Computed properties of Dy6Al2O (Fm-3m)

This crystal was built from Y6Al2O (Fm-3m) by replacing Y by Dy.

We optimised the atoms and lattice with plane-wave PBEsol in our DFT code, keeping the symmetry. We then ran the hybrid HSE06 (our DFT code) on the result. For comparison we relaxed it with the machine-learned potential MACE-MPA-0.

Computing times, on virtual CPUs of a shared AMD EPYC server
Method | k-points | One run
PBEsol (our DFT code) | 6×6×6 | 53 s on 2 CPUs
r2SCAN (our DFT code) | 6×6×6 | 93 s on 1 CPU
HSE06 (our DFT code) | 6×6×6 | 3.4 min on 16 CPUs
MACE-MPA-0 | n/a | under 1 s on 1 CPU
One run is the wall time to compute the 9-atom cell from scratch, at fixed geometry with those k-points, plus any analysis of its bands, orbitals and charges, which differs between methods.

PBEsol: Without U the 4f levels lie too near the Fermi level. HSE06: An open 4f shell can settle in one of several states, which need not be the lowest. HSE06 tends to make a metal's bands too wide and its moments too large, so a GGA is often nearer to measurement. The density of states is a broadened average over interpolated bands, and can be 20% or more from the value at the Fermi level itself. The spins were started parallel, and another order may lie lower.

The crystal is cubic (Fm-3m). Its primitive cell in fractional coordinates:
a, b, c = 6.679, 6.679, 6.679 Å; α, β, γ = 60°, 60°, 60°
O 0 0 0
Al 0.25 0.25 0.25
Al 0.75 0.75 0.75
Dy 0.751 0.249 0.249
Dy 0.249 0.751 0.751
Dy 0.249 0.751 0.249
Dy 0.751 0.249 0.751
Dy 0.249 0.249 0.751
Dy 0.751 0.751 0.249

Property | PBEsol | HSE06 | MACE-MPA-0
Formation energy (eV/atom) | −0.851 | n/a | −0.828
Spin moment per atom (μB) | 3.16 | 3.74 | n/a
Volume per atom (Å³) | 23.41 | n/a | 24.69
Bulk modulus (GPa) | n/a | n/a | 67
Density of states at E_F (states/eV per atom) | 3.78 | 0.53 | n/a

It has no band gap in PBEsol, and the states at the Fermi level are mainly Dy f. It has none in HSE06 either. All-electron PBEsol in the program FLEUR disagrees on the density of states at E_F, giving 9.34 states/eV per atom. TM in the program VASP has no result, as it failed a test of convergence.

At 0 K, MACE-MPA-0 finds no imaginary vibration in a supercell of 72 atoms.